Relaxed structures: La6P3As2Bi

One point defect at a time was put into La6P3As2Bi: As vacancy; As interstitial. The perfect cell has 36 atoms. Its lattice was held, and the atoms relaxed.

La6P3As2Bi (P-1), relaxed in r2SCAN:
{"group": "P-1", "cell": {"a": 4.373, "b": 8.819, "c": 9.825, "alpha": 103.04, "beta": 102.86, "gamma": 90.01}, "sites": [["As", "2i", 0.3327, 0.665, 0.6653], ["Bi", "1a", 0, 0, 0], ["La", "2i", 0.1668, 0.5859, 0.3335], ["La", "2i", 0.1732, 0.0844, 0.3465], ["La", "2i", 0.4991, 0.2673, 0.9981], ["P", "1c", 0, 0.5, 0], ["P", "2i", 0.3335, 0.1685, 0.667]]}

La6P3As2Bi (P-1), relaxed in PBEsol:
{"group": "P-1", "cell": {"a": 4.309, "b": 8.686, "c": 9.674, "alpha": 76.92, "beta": 77.14, "gamma": 89.98}, "sites": [["As", "2i", 0.3329, 0.6655, 0.3342], ["Bi", "1a", 0, 0, 0], ["La", "2i", 0.1664, 0.5863, 0.6672], ["La", "2i", 0.1738, 0.0841, 0.6524], ["La", "2i", 0.4991, 0.2685, 0.0018], ["P", "1c", 0, 0.5, 0], ["P", "2i", 0.3342, 0.1682, 0.3316]]}

La6P3As2Bi (P-1), relaxed in r2SCAN+D3(BJ):
{"group": "P-1", "cell": {"a": 4.351, "b": 8.775, "c": 9.776, "alpha": 103.04, "beta": 102.86, "gamma": 90.01}, "sites": [["As", "2i", 0.3327, 0.6651, 0.6654], ["Bi", "1a", 0, 0, 0], ["La", "2i", 0.1667, 0.586, 0.3333], ["La", "2i", 0.1732, 0.0843, 0.3465], ["La", "2i", 0.4991, 0.2673, 0.9982], ["P", "1c", 0, 0.5, 0], ["P", "2i", 0.3337, 0.1685, 0.6674]]}

A neutral As vacancy in La6P3As2Bi (P-1), 36-atom cell, spin-polarized, relaxed in r2SCAN:
35
Lattice="2.0467 4.3739 -8.5789 9.5791 6.5598 0.0052 9.5791 -6.5597 0.0064" pbc="T T T"
La 14.756 6.571 -7.862
La 14.75 2.183 -7.824
La 5.159 4.369 -7.844
P 8.093 -0.006 -7.129
P 17.66 2.191 -7.115
P 8.087 4.376 -7.129
La 11.062 0.001 -6.29
La 11.082 4.373 -6.292
La 11.08 8.748 -6.285
As 14.178 0.025 -5.667
As 4.57 2.195 -5.706
As 14.176 4.342 -5.669
La 17.202 4.466 -5.094
La 7.627 6.476 -5.106
La 7.574 2.185 -5.001
P 10.58 -2.195 -4.289
P 10.618 2.188 -4.282
P 10.578 6.568 -4.299
La 13.636 -2.168 -3.551
La 4.056 -0.018 -3.562
La 13.48 2.188 -3.553
As 7.052 -0.036 -2.867
As 7.057 4.411 -2.872
La 10.335 -4.375 -2.275
La 10.129 -0.011 -2.287
La 10.129 4.386 -2.291
P 13.131 0.015 -1.439
P 3.542 2.184 -1.441
P 13.134 4.362 -1.436
La 6.445 2.188 -0.734
La 6.388 -2.087 -0.615
La 15.966 -0.106 -0.614
Bi 9.544 -2.217 -0.032
Bi 19.123 0.031 -0.028
Bi 9.578 2.183 0

A neutral As vacancy in La6P3As2Bi (P-1), 36-atom cell, spin-polarized, relaxed in PBEsol:
35
Lattice="2.0172 4.3104 -8.449 9.4305 6.4624 0.0015 9.4312 -6.4634 0.0045" pbc="T T T"
La 14.533 2.15 -7.716
La 5.093 4.307 -7.728
La 14.536 6.473 -7.744
P 7.98 -0.006 -7.021
P 17.4 2.16 -7.017
P 7.975 4.312 -7.024
La 10.892 0.003 -6.19
La 10.909 4.307 -6.194
La 10.909 8.619 -6.19
As 13.959 0.024 -5.586
As 4.5 2.163 -5.623
As 13.956 4.279 -5.591
La 16.943 4.389 -5.015
La 7.515 6.39 -5.023
La 7.468 2.154 -4.932
P 10.419 -2.162 -4.228
P 10.461 2.156 -4.22
P 10.414 6.47 -4.238
La 13.415 -2.14 -3.495
La 3.984 -0.014 -3.503
La 13.279 2.156 -3.497
As 6.944 -0.033 -2.822
As 6.949 4.343 -2.826
La 10.157 -4.311 -2.253
La 9.974 -0.01 -2.263
La 9.973 4.319 -2.267
P 12.915 0.013 -1.418
P 3.474 2.152 -1.418
P 12.917 4.299 -1.417
La 6.339 2.156 -0.719
La 6.284 -2.069 -0.617
La 15.716 -0.092 -0.617
Bi 9.397 -2.182 -0.033
Bi 18.832 0.027 -0.03
Bi 9.431 2.15 -0.003

A neutral As vacancy in La6P3As2Bi (P-1), 36-atom cell, spin-polarized, relaxed in r2SCAN+D3(BJ):
35
Lattice="2.0361 4.3521 -8.5359 9.5304 6.527 0.0054 9.5303 -6.5269 0.0067" pbc="T T T"
La 14.676 2.172 -7.788
La 5.136 4.348 -7.805
La 14.682 6.537 -7.82
P 8.055 -0.007 -7.092
P 17.573 2.181 -7.079
P 8.049 4.354 -7.093
La 11.007 0.001 -6.257
La 11.025 4.35 -6.26
La 11.024 8.704 -6.255
As 4.547 2.184 -5.678
As 14.105 0.025 -5.638
As 14.104 4.321 -5.641
La 17.114 4.436 -5.061
La 7.587 6.45 -5.074
La 7.539 2.175 -4.977
P 10.526 -2.184 -4.267
P 10.566 2.177 -4.26
P 10.523 6.535 -4.277
La 13.563 -2.159 -3.532
La 4.031 -0.016 -3.543
La 13.42 2.177 -3.532
As 7.016 -0.036 -2.851
As 7.021 4.389 -2.856
La 10.269 -4.353 -2.266
La 10.077 -0.01 -2.276
La 10.078 4.363 -2.28
P 13.06 0.015 -1.431
P 3.519 2.173 -1.434
P 13.063 4.34 -1.429
La 6.411 2.177 -0.729
La 6.356 -2.084 -0.617
La 15.886 -0.097 -0.617
Bi 9.496 -2.205 -0.031
Bi 19.027 0.03 -0.027
Bi 9.529 2.172 0

A neutral As interstitial in La6P3As2Bi (P-1), 36-atom cell, relaxed in r2SCAN:
37
Lattice="2.0467 4.3739 -8.5789 9.5791 6.5598 0.0052 9.5791 -6.5597 0.0064" pbc="T T T"
Bi 11.553 2.237 -8.472
Bi 21.156 4.345 -8.487
Bi 11.554 6.597 -8.544
La 14.943 6.445 -7.988
La 5.152 4.394 -7.865
La 14.693 2.158 -7.791
P 8.127 -0.016 -7.071
P 17.552 2.178 -7.092
P 8.036 4.359 -7.062
P 12.86 6.947 -6.3
La 11.014 0.007 -6.224
La 11.04 4.404 -6.168
La 10.764 8.862 -6.175
As 14.071 -0.064 -5.656
As 4.505 2.236 -5.716
As 14.187 4.197 -5.622
La 7.593 2.156 -4.975
La 7.459 6.528 -4.959
La 17.089 4.377 -4.943
P 10.528 -2.149 -4.167
P 10.536 2.181 -4.215
As 10.37 6.59 -4.111
La 13.521 -2.191 -3.472
La 3.962 -0.051 -3.477
La 13.586 2.161 -3.517
As 7.008 0.026 -2.788
As 16.566 2.18 -2.779
As 6.974 4.31 -2.823
La 10.034 -4.336 -2.161
La 10.111 -0.017 -2.235
La 10.086 4.387 -2.238
P 13.07 -0.086 -1.444
P 3.465 2.157 -1.403
P 13.074 4.361 -1.414
La 6.405 -2.172 -0.666
La 15.984 -0.032 -0.686
La 6.312 2.187 -0.653

A neutral As interstitial in La6P3As2Bi (P-1), 36-atom cell, relaxed in PBEsol:
37
Lattice="2.0172 4.3104 -8.449 9.4305 6.4624 0.0015 9.4312 -6.4634 0.0045" pbc="T T T"
Bi 20.819 4.285 -8.361
Bi 11.384 6.413 -8.427
Bi 11.388 2.208 -8.339
La 14.742 6.434 -7.98
La 14.485 2.169 -7.708
La 5.052 4.314 -7.708
P 8.017 -0.012 -6.983
P 17.316 2.171 -6.969
P 7.885 4.296 -6.961
La 10.843 0 -6.124
La 10.72 4.305 -6.068
P 12.833 6.483 -6.116
La 10.724 8.623 -6.104
As 13.846 -0.008 -5.583
As 4.461 2.131 -5.595
As 13.887 4.345 -5.594
La 7.447 2.12 -4.895
La 16.868 4.345 -4.896
La 7.337 6.465 -4.887
P 10.367 -2.164 -4.161
P 10.372 2.14 -4.144
As 10.213 6.487 -4.042
La 13.335 2.153 -3.471
La 13.322 -2.172 -3.446
La 3.867 0.035 -3.295
As 16.283 2.181 -2.767
As 6.872 4.263 -2.771
As 6.895 0.024 -2.747
La 9.949 -0.038 -2.226
La 9.912 4.291 -2.177
La 9.876 -4.26 -2.137
P 12.877 -0.069 -1.474
P 12.861 4.341 -1.415
P 3.39 2.184 -1.323
La 6.306 -2.128 -0.665
La 15.739 -0.027 -0.684
La 6.229 2.166 -0.625

A neutral As interstitial in La6P3As2Bi (P-1), 36-atom cell, relaxed in r2SCAN+D3(BJ):
37
Lattice="2.0361 4.3521 -8.5359 9.5304 6.527 0.0054 9.5303 -6.5269 0.0067" pbc="T T T"
Bi 11.494 6.565 -8.503
Bi 11.492 2.228 -8.427
Bi 21.05 4.324 -8.444
La 14.867 6.411 -7.949
La 14.617 2.148 -7.756
La 5.126 4.371 -7.825
P 17.463 2.169 -7.056
P 8.09 -0.017 -7.035
P 7.998 4.337 -7.025
P 12.792 6.898 -6.262
La 10.96 0.007 -6.192
La 10.982 4.383 -6.135
La 10.711 8.82 -6.146
As 4.483 2.218 -5.689
As 13.999 -0.063 -5.629
As 14.114 4.181 -5.596
La 7.553 2.145 -4.95
La 17.006 4.357 -4.919
La 7.423 6.498 -4.935
P 10.482 2.17 -4.193
P 10.477 -2.137 -4.146
As 10.318 6.562 -4.089
La 13.453 -2.184 -3.458
La 3.941 -0.05 -3.454
La 13.513 2.15 -3.498
As 6.972 0.026 -2.772
As 16.481 2.171 -2.765
As 6.94 4.289 -2.809
La 10.057 -0.014 -2.222
La 10.034 4.365 -2.227
La 9.984 -4.31 -2.149
P 13 -0.089 -1.439
P 3.444 2.147 -1.396
P 13.003 4.339 -1.406
La 6.371 -2.163 -0.661
La 15.902 -0.032 -0.682
La 6.281 2.176 -0.647
